CdPb2Sn3Te5Se (Cm)

CdPb2Sn3Te5Se was derived from MgPb2Sn3Te6 (C2/m) by replacing 16.7% of the Te by Se in an ordered pattern, then replacing Mg by Cd.

Method
r2SCAN: meta-GGA DFT (VASP), gave the structure
HSE06: hybrid DFT (VASP), at the r2SCAN geometry
PBEsol: plane-wave DFT (VASP), relaxed for itself

Computing times, on virtual CPUs of a shared Intel Xeon server
Method | k-points | One run
r2SCAN (VASP) | 8×4×8 | 8.4 min on 16 CPUs
PBEsol (VASP) | 8×4×8 | 3.5 min on 8 CPUs
HSE06 (VASP) | 4×2×4 | 35 min on 16 CPUs
One run is the wall time to compute the 12-atom cell from scratch, at fixed geometry with those k-points, plus any analysis of its bands, orbitals and charges, which differs between methods.

Spin-orbit coupling is left out of the properties listed below, though the crystal holds Pb and Te.

Structure
data_CdPb2Sn3Te5Se
_symmetry_space_group_name_H-M 'Cm'
_symmetry_Int_Tables_number 8
_cell_length_a 19.812
_cell_length_b 4.457
_cell_length_c 8.949
_cell_angle_alpha 90
_cell_angle_beta 101.86
_cell_angle_gamma 90
loop_
_atom_site_label
_atom_site_fract_x
_atom_site_fract_y
_atom_site_fract_z
Cd1 0.0208 0 0.0218
Sn1 0.0037 0 0.5151
Sn2 0.3369 0 0.1657
Sn3 0.6692 0 0.8551
Se1 0.1617 0 0.0664
Te1 0.8258 0 0.9147
Te2 0.1592 0 0.5779
Te3 0.8303 0 0.4045
Te4 0.4934 0 0.2236
Te5 0.4965 0 0.7577
Pb1 0.3347 0 0.6692
Pb2 0.6678 0 0.3283

Cd has 1 Se at 2.74 and 4 Te at 2.99 to 3.21 Å.

Properties
Band gap (eV): r2SCAN gives 0.07, HSE06 gives 0.31, PBEsol gives 0.00
Formation energy (eV/atom): r2SCAN gives −0.380, PBEsol gives −0.323
Volume per atom (Å³): r2SCAN gives 32.22, PBEsol gives 30.40

Stability
At 0 K, the machine-learned potential PET-MAD-S 1.6 finds no imaginary vibration in a supercell of 24 atoms.